Relaxed structures: BaSrTi2O6

Biaxial strain was applied to BaSrTi2O6 in the (001) plane. Positive strain is tensile. Indices refer to the conventional cell of the ordered crystal (Imm2). On the cubic axes of the simpler crystal in which Sr and Ba aren't told apart, (001) is of the type {110}. The atoms and the rest of the lattice relaxed, so that the only stress is the imposed one.

BaSrTi2O6 (Imm2), -1.5% biaxial strain in the (001) plane, relaxed in PBEsol (ABINIT):
{"group": "Imm2", "cell": {"a": 5.496, "b": 7.726, "c": 5.648}, "sites": [["Ba", "2b", 0, 0.5, 0.9989], ["O", "2a", 0, 0, 0.5183], ["O", "2b", 0, 0.5, 0.5102], ["O", "8e", 0.2486, 0.2497, 0.2611], ["Sr", "2a", 0, 0, 0.9903], ["Ti", "4d", 0, 0.25, 0.489]]}

BaSrTi2O6 (Imm2), -0.75% biaxial strain in the (001) plane, relaxed in PBEsol (ABINIT):
{"group": "Imm2", "cell": {"a": 5.538, "b": 7.785, "c": 5.621}, "sites": [["Ba", "2b", 0, 0.5, 0.9988], ["O", "2a", 0, 0, 0.5159], ["O", "2b", 0, 0.5, 0.5101], ["O", "8e", 0.2486, 0.2502, 0.2616], ["Sr", "2a", 0, 0, 0.9907], ["Ti", "4d", 0, 0.25, 0.4891]]}

BaSrTi2O6 (Imm2), +0.75% biaxial strain in the (001) plane, relaxed in PBEsol (ABINIT):
{"group": "Imm2", "cell": {"a": 5.622, "b": 7.902, "c": 5.572}, "sites": [["Ba", "2b", 0, 0.5, 0.9986], ["O", "2a", 0, 0, 0.5134], ["O", "2b", 0, 0.5, 0.5094], ["O", "8e", 0.2482, 0.2506, 0.2626], ["Sr", "2a", 0, 0, 0.991], ["Ti", "4d", 0, 0.25, 0.4887]]}

BaSrTi2O6 (Imm2), +1.5% biaxial strain in the (001) plane, relaxed in PBEsol (ABINIT):
{"group": "Imm2", "cell": {"a": 5.664, "b": 7.961, "c": 5.551}, "sites": [["Ba", "2b", 0, 0.5, 0.0016], ["O", "2a", 0, 0, 0.4869], ["O", "2b", 0, 0.5, 0.4909], ["O", "8e", 0.2478, 0.2507, 0.7367], ["Sr", "2a", 0, 0, 0.0093], ["Ti", "4d", 0, 0.25, 0.5121]]}

BaSrTi2O6 (Imm2), +1.5% biaxial strain in the (001) plane, other dimensions held, relaxed in PBEsol (ABINIT):
{"group": "Imm2", "cell": {"a": 5.664, "b": 7.961, "c": 5.594}, "sites": [["Ba", "2b", 0, 0.5, 0.0026], ["O", "2a", 0, 0, 0.4854], ["O", "2b", 0, 0.5, 0.4899], ["O", "8e", 0.2474, 0.2508, 0.7355], ["Sr", "2a", 0, 0, 0.012], ["Ti", "4d", 0, 0.2501, 0.514]]}
